Relaxed structures: Li2TaNbO6

One point defect at a time was put into Li2TaNbO6: Ta-on-Li antisite (site 2 of 2); Nb vacancy; Ta vacancy. The perfect cell has 40 atoms. Its lattice was held, and the atoms relaxed.

A neutral Nb vacancy in Li2TaNbO6 (R3), 40-atom cell, spin-polarized, relaxed in PBE:
{"group": "R3", "cell": {"a": 10.38, "c": 13.965}, "sites": [["Li", "3a", 0, 0, 0.2779], ["Li", "3a", 0, 0, 0.8449], ["Li", "9b", 0.1673, 0.3444, 0.113], ["Li", "9b", 0.1728, 0.3482, 0.6184], ["Nb", "9b", 0.0015, 0.5025, 0.0003], ["O", "9b", 0.0027, 0.8099, 0.7366], ["O", "9b", 0.0052, 0.3163, 0.7292], ["O", "9b", 0.0109, 0.1709, 0.8956], ["O", "9b", 0.0135, 0.1872, 0.2277], ["O", "9b", 0.0227, 0.6719, 0.907], ["O", "9b", 0.0244, 0.8639, 0.4013], ["O", "9b", 0.1286, 0.6817, 0.7295], ["O", "9b", 0.1755, 0.0315, 0.5661], ["Ta", "3a", 0, 0, 0.5019], ["Ta", "9b", 0.0008, 0.4899, 0.5016]]}
